Computed properties of SrLaSi3 (Cmcm)

The starting structure is a calculated one from the Alexandria database (agm005828311).

Method
The geometry is from r2SCAN (our DFT code, 500 eV cutoff) under symmetry constraints. Single-point runs followed with the hybrid HSE06 (our DFT code). Values from PBEsol (our DFT code) and the machine-learned potential PET-MAD-S 1.6 follow a separate relaxation.

Computing times, on virtual CPUs of a shared AMD EPYC server
Method | k-points | One run
r2SCAN (our DFT code) | 7×7×7 | 1.7 min on 1 CPU
r2SCAN (VASP) | 7×7×7 | not given
PBEsol (our DFT code) | 7×7×7 | 67 s on 1 CPU
MVS (VASP) | 7×7×7 | not given
r2SCAN+SOC (our DFT code) | 7×7×7 | 2.4 min on 2 CPUs
HSE06 (our DFT code) | 7×7×7 | 2.7 min on 8 CPUs
PET-MAD-S 1.6 | n/a | under 1 s on 1 CPU
One run is the wall time to compute the 10-atom cell from scratch, at fixed geometry with those k-points, plus any analysis of its bands, orbitals and charges, which differs between methods.

HSE06 tends to make a metal's bands too wide and its moments too large, so a GGA is often nearer to measurement. The density of states is a broadened average over interpolated bands, and can be 20% or more from the value at the Fermi level itself.

Properties
Method | Formation energy (eV/atom) | Volume per atom (Å³) | Bulk modulus (GPa) | Density of states at E_F (states/eV per atom)
r2SCAN | −0.621 | 23.84 | n/a | 0.50
HSE06 | n/a | n/a | n/a | 0.42
PBEsol | −0.627 | 23.00 | n/a | 0.55
PET-MAD-S 1.6 | −0.638 | 23.72 | 57 | n/a

It has no band gap in r2SCAN. It has none in HSE06 either.

Stability
At 0 K, PBEsol finds a vibration that is very soft or unstable.

Structure
The crystal is orthorhombic (Cmcm). Its primitive cell in extended XYZ format, in Å:
10
Lattice="0 0 -4.0463 -4.6032 0 0 -2.3016 12.8 0" pbc="T T T"
Si -4.603 8.536 -3.035
Si -2.302 4.264 -1.012
Si -2.302 0.579 -3.035
Si -4.603 12.221 -1.012
Si -2.302 2.944 -3.035
Si -4.603 9.856 -1.012
Sr -4.603 5.146 -3.035
Sr -2.302 7.654 -1.012
La -2.302 11.057 -3.035
La -4.603 1.743 -1.012